Relaxed structures: In5PAs4

One point defect at a time was put into In5PAs4: In vacancy (site 1 of 5); In vacancy (site 2 of 5); In vacancy (site 4 of 5). The perfect cell has 30 atoms. Its lattice was held, and the atoms relaxed.

In5PAs4 (Cm), relaxed in r2SCAN (VASP):
{"group": "Cm", "cell": {"a": 7.433, "b": 4.291, "c": 17.691, "beta": 98.05}, "sites": [["As", "2a", 0.001, 0, 0.0033], ["As", "2a", 0.1005, 0.5, 0.8012], ["As", "2a", 0.1998, 0, 0.5991], ["As", "2a", 0.299, 0.5, 0.3971], ["In", "2a", 0.0514, 0, 0.1542], ["In", "2a", 0.1506, 0.5, 0.952], ["In", "2a", 0.25, 0, 0.7499], ["In", "2a", 0.3493, 0.5, 0.5478], ["In", "2a", 0.4486, 0, 0.3458], ["P", "2a", 0.3998, 0, 0.1996]]}

A neutral In vacancy (site 1 of 5) in In5PAs4 (Cm), 30-atom cell, spin-polarized, relaxed in r2SCAN (VASP):
29
Lattice="0 -7.4326 0 -6.4369 -3.7163 0 2.1456 -1.2388 -17.5169" pbc="T T T"
In -2.129 -8.663 -14.928
In 0.002 -4.974 -14.928
In -4.302 -4.949 -14.932
P -4.281 -9.908 -14.075
P -2.149 -6.192 -14.068
P 0.003 -2.488 -14.075
In -4.284 -9.908 -11.502
In -2.15 -6.191 -11.493
In 0.001 -2.485 -11.502
As -4.293 -7.436 -10.558
As 0.005 -7.436 -10.574
As -2.143 -3.713 -10.558
In -4.292 -7.434 -7.887
In 0.002 -7.434 -7.9
In -2.144 -3.715 -7.887
As -2.142 -8.66 -6.972
As -4.282 -4.96 -6.973
As -0.008 -4.964 -6.972
In -2.148 -8.586 -4.276
In -4.224 -4.994 -4.279
In -0.075 -4.996 -4.276
As -4.293 -9.909 -3.468
As -0.002 -2.477 -3.468
As -2.15 -6.191 -3.167
In -4.298 -9.911 -0.793
In -0.003 -2.471 -0.793
As -4.108 -7.327 -0.067
As -0.191 -7.322 -0.067
As -2.145 -3.928 -0.067

A neutral In vacancy (site 1 of 5) in In5PAs4 (Cm), 30-atom cell, spin-polarized, relaxed in PBEsol (VASP):
29
Lattice="0 -7.4094 0 -6.4167 -3.7047 0 2.1389 -1.2349 -17.4562" pbc="T T T"
In -2.123 -8.633 -14.916
In -0.002 -4.959 -14.916
In -4.294 -4.93 -14.921
P -4.266 -9.872 -14.057
P -2.153 -6.167 -14.051
P 0 -2.483 -14.057
In -4.271 -9.875 -11.494
In -2.147 -6.17 -11.485
In 0 -2.478 -11.494
As 0.003 -7.411 -10.551
As -4.281 -7.412 -10.53
As -2.138 -3.701 -10.53
In -4.279 -7.412 -7.865
In 0.004 -7.412 -7.881
In -2.137 -3.702 -7.865
As -2.134 -8.632 -6.926
As -4.267 -4.946 -6.927
As -0.008 -4.95 -6.926
In -2.14 -8.545 -4.231
In -4.194 -4.988 -4.234
In -0.086 -4.989 -4.231
As -4.278 -9.88 -3.418
As 0 -2.469 -3.418
As -2.141 -6.173 -3.053
In -4.277 -9.875 -0.71
In -0.003 -2.473 -0.71
As -3.986 -7.24 -0.11
As -0.29 -7.242 -0.115
As -2.14 -4.042 -0.11

A neutral In vacancy (site 2 of 5) in In5PAs4 (Cm), 30-atom cell, spin-polarized, relaxed in r2SCAN (VASP):
29
Lattice="0 -7.4326 0 -6.4369 -3.7163 0 2.1456 -1.2388 -17.5169" pbc="T T T"
As -4.29 -4.956 -17.508
In -2.144 -8.678 -14.852
In 0.007 -4.953 -14.852
In -4.294 -4.953 -14.843
P -4.289 -9.907 -14.018
P -2.141 -6.197 -14.03
P -0.001 -2.481 -14.018
In -4.291 -9.908 -11.427
In -2.145 -6.194 -11.438
In -0.001 -2.479 -11.427
As -4.289 -7.421 -10.51
As 0.008 -7.437 -10.512
As -2.155 -3.724 -10.51
In 0.07 -7.473 -7.818
In -4.293 -7.344 -7.815
In -2.224 -3.759 -7.815
As -2.148 -8.67 -7.01
As -0.002 -4.954 -7.01
As -4.296 -4.952 -6.702
In -2.149 -8.665 -4.334
In -0.007 -4.955 -4.334
As -4.293 -10.123 -3.604
As -2.34 -6.082 -3.604
As 0.183 -2.37 -3.604
In -4.287 -9.926 -0.96
In -2.149 -6.192 -0.965
In 0.016 -2.473 -0.96
As -4.285 -7.44 0.001
As -2.137 -3.718 0.001

A neutral In vacancy (site 2 of 5) in In5PAs4 (Cm), 30-atom cell, spin-polarized, relaxed in PBEsol (VASP):
29
Lattice="0 -7.4094 0 -6.4167 -3.7047 0 2.1389 -1.2349 -17.4562" pbc="T T T"
In -2.138 -8.651 -14.821
In -4.284 -4.936 -14.81
In 0.006 -4.936 -14.821
P -4.276 -9.875 -13.979
P -2.135 -6.177 -13.996
P -0.003 -2.473 -13.979
In -4.276 -9.876 -11.399
In -2.135 -6.176 -11.413
In -0.002 -2.472 -11.399
As -4.274 -7.397 -10.458
As 0.01 -7.415 -10.459
As -2.147 -3.714 -10.458
In 0.086 -7.459 -7.772
In -4.275 -7.313 -7.769
In -2.221 -3.755 -7.769
As -2.135 -8.645 -6.946
As 0.003 -4.942 -6.946
As -4.276 -4.94 -6.588
In -2.142 -8.644 -4.238
In -0.002 -4.937 -4.238
As -4.28 -10.208 -3.631
As -2.43 -6.006 -3.639
As 0.284 -2.304 -3.631
In -4.281 -9.894 -0.992
In -2.153 -6.166 -0.999
In 0.011 -2.459 -0.992
As -4.278 -7.418 -0.023
As -0.012 -7.403 -0.016
As -2.132 -3.7 -0.023

A neutral In vacancy (site 4 of 5) in In5PAs4 (Cm), 30-atom cell, spin-polarized, relaxed in r2SCAN (VASP):
29
Lattice="0 -7.4326 0 -6.4369 -3.7163 0 2.1456 -1.2388 -17.5169" pbc="T T T"
As -2.141 -8.674 -17.418
As -4.296 -4.962 -17.418
As 0.004 -4.948 -17.418
In -2.109 -8.692 -14.721
In -4.335 -4.979 -14.719
In -0.001 -4.906 -14.719
P -4.293 -9.91 -13.993
P -2.147 -6.192 -13.993
P -0.004 -2.475 -13.858
In -4.296 -9.904 -11.402
In -2.154 -6.193 -11.402
As -0.002 -7.644 -10.665
As -4.482 -7.323 -10.662
As -1.964 -3.609 -10.665
In -4.297 -7.429 -8.03
In 0.003 -7.448 -8.028
In -2.131 -3.711 -8.028
As -2.145 -8.672 -7.061
As -4.283 -4.955 -7.066
As 0.004 -4.962 -7.066
In -2.151 -8.668 -4.404
In -4.284 -4.952 -4.41
In 0.001 -4.963 -4.41
As -4.292 -9.913 -3.475
As -2.144 -6.192 -3.475
As 0.004 -2.48 -3.493
In -4.29 -9.911 -0.805
In -2.145 -6.195 -0.805
In 0 -2.478 -0.819

A neutral In vacancy (site 4 of 5) in In5PAs4 (Cm), 30-atom cell, spin-polarized, relaxed in PBEsol (VASP):
29
Lattice="0 -7.4094 0 -6.4167 -3.7047 0 2.1389 -1.2349 -17.4562" pbc="T T T"
As -2.133 -8.648 -17.325
As -4.285 -4.948 -17.325
As 0.004 -4.929 -17.325
In -2.085 -8.675 -14.618
In -4.33 -4.972 -14.616
In 0.002 -4.878 -14.616
P -4.275 -9.88 -13.919
P -2.137 -6.176 -13.919
P 0 -2.47 -13.692
In -4.281 -9.879 -11.313
In -2.14 -6.172 -11.313
As -0.001 -7.742 -10.69
As -4.571 -7.24 -10.695
As -1.851 -3.538 -10.69
In -4.292 -7.401 -8.063
In -0.001 -7.427 -8.057
In -2.124 -3.695 -8.057
As -2.149 -8.638 -7.068
As 0.001 -4.95 -7.073
As -4.268 -4.935 -7.073
In -2.148 -8.639 -4.418
In -4.271 -4.935 -4.426
In 0 -4.948 -4.426
As -4.281 -9.882 -3.461
As -2.138 -6.171 -3.461
As 0.002 -2.471 -3.483
In -4.279 -9.88 -0.791
In -2.138 -6.173 -0.791
In 0.002 -2.471 -0.809
